Relaxed structures: NbRh

Films of NbRh were cut with (001), (010) or (110) faces. Each has the bulk's composition, and bare surfaces. The in-plane lattice was held at the bulk's, and all atoms relaxed.

The (001) surface of NbRh (P21/m), 9.7 Å film, relaxed in r2SCAN:
8
Lattice="2.8225 0 0 0 4.605 0 0 0 20.8874" pbc="T T F"
Nb 0.22 1.151 6.64
Rh 1.631 3.454 7.085
Rh 1.614 1.151 8.9
Nb 0.155 3.454 9.417
Nb 1.114 1.151 11.47
Rh 2.477 3.454 11.988
Rh 2.46 1.151 13.802
Nb 1.048 3.454 14.247

The (001) surface of NbRh (P21/m), 9.7 Å film, relaxed in PBEsol:
8
Lattice="2.8032 0 0 0 4.5559 0 0 0 20.8874" pbc="T T F"
Nb 0.375 1.139 6.659
Rh 1.771 3.417 7.113
Rh 1.774 1.139 8.906
Nb 0.293 3.417 9.446
Nb 0.966 1.139 11.441
Rh 2.289 3.417 11.982
Rh 2.291 1.139 13.774
Nb 0.884 3.417 14.228

The (110) surface of NbRh (P21/m), 9.5 Å film, relaxed in r2SCAN:
16
Lattice="4.9052 -0.0364 0 -0.2833 5.3939 0 0 0 21.2893" pbc="T T F"
Rh 3.614 3.633 6.708
Nb 3.273 0.923 6.809
Nb 1.165 3.105 7.433
Rh 0.956 0.327 7.574
Rh 4.16 2.052 8.953
Nb 3.344 4.666 9.073
Nb 1.745 1.561 9.82
Rh 0.957 4.173 9.944
Rh 4.399 0.681 11.345
Nb 3.611 3.293 11.47
Nb 2.012 0.188 12.216
Rh 1.196 2.801 12.336
Rh 4.399 4.527 13.715
Nb 4.191 1.748 13.856
Nb 2.082 3.931 14.48
Rh 1.741 1.221 14.582

The (110) surface of NbRh (P21/m), 9.5 Å film, relaxed in PBEsol:
16
Lattice="4.8688 -0.0053 0 -0.2473 5.3435 0 0 0 21.2893" pbc="T T F"
Rh 3.689 3.644 6.708
Nb 3.308 0.962 6.818
Nb 1.249 3.087 7.459
Rh 0.999 0.321 7.605
Rh 4.182 2.083 8.945
Nb 3.352 4.666 9.062
Nb 1.772 1.55 9.849
Rh 0.98 4.139 9.976
Rh 4.366 0.704 11.313
Nb 3.574 3.293 11.441
Nb 1.995 0.178 12.227
Rh 1.164 2.761 12.344
Rh 4.348 4.523 13.684
Nb 4.098 1.757 13.83
Nb 2.038 3.882 14.472
Rh 1.658 1.2 14.581
